W5Ag2 (C2/m)

The starting structure is that of W (Im-3m), with 2/7 of the W replaced by Ag in one ordered arrangement.

Structure relaxed by r2SCAN in our DFT code. Also run on that structure: the hybrid HSE06 (our DFT code). Relaxed separately: PBEsol (our DFT code) and the machine-learned potential PET-OMAD-S.

Computing times, on virtual CPUs of a shared AMD EPYC server
Method | k-points | One run
r2SCAN (our DFT code) | 15×9×9 | 1.8 min on 2 CPUs
r2SCAN (VASP) | 15×9×9 | not given
PBEsol (our DFT code) | 15×9×9 | 2.5 min on 1 CPU
r2SCAN+SOC (our DFT code) | 15×9×9 | 2.6 min on 6 CPUs
HSE06 (our DFT code) | 14×9×9 | 62 s on 16 CPUs
HSE12s (our DFT code) | 14×9×9 | 90 s on 16 CPUs
PET-OMAD-S | n/a | under 1 s on 1 CPU
One run is the wall time to compute the 7-atom cell from scratch, at fixed geometry with those k-points, plus any analysis of its bands, orbitals and charges, which differs between methods.

HSE06 tends to make a metal's bands too wide and its moments too large, so a GGA is often nearer to measurement. The density of states is a broadened average over interpolated bands, and can be 20% or more from the value at the Fermi level itself.

Property | r2SCAN | HSE06 | PBEsol | PET-OMAD-S
Formation energy (eV/atom) | 0.362 | n/a | 0.315 | 0.316
Volume per atom (Å³) | 16.24 | n/a | 15.94 | 15.92
Bulk modulus (GPa) | n/a | n/a | n/a | 229
Density of states at E_F (states/eV per atom) | 0.48 | 0.40 | 0.51 | n/a
Highest phonon at Γ (cm⁻¹) | n/a | n/a | 205 | 209

It has no band gap in r2SCAN, and the states at the Fermi level are mainly W d. It has none in HSE06 or HSE12s either.

At 0 K, PBEsol finds no imaginary vibration at the zone centre. In r2SCAN it is unstable against its elements.

data_W5Ag2
_symmetry_space_group_name_H-M 'C2/m'
_symmetry_Int_Tables_number 12
_cell_length_a 18.67
_cell_length_b 4.516
_cell_length_c 2.709
_cell_angle_alpha 90
_cell_angle_beta 95.63
_cell_angle_gamma 90
loop_
_atom_site_label
_atom_site_fract_x
_atom_site_fract_y
_atom_site_fract_z
Ag1 0.7161 0 0.1302
W1 0 0 0
W2 0.1352 0 0.4174
W3 0.4307 0 0.2975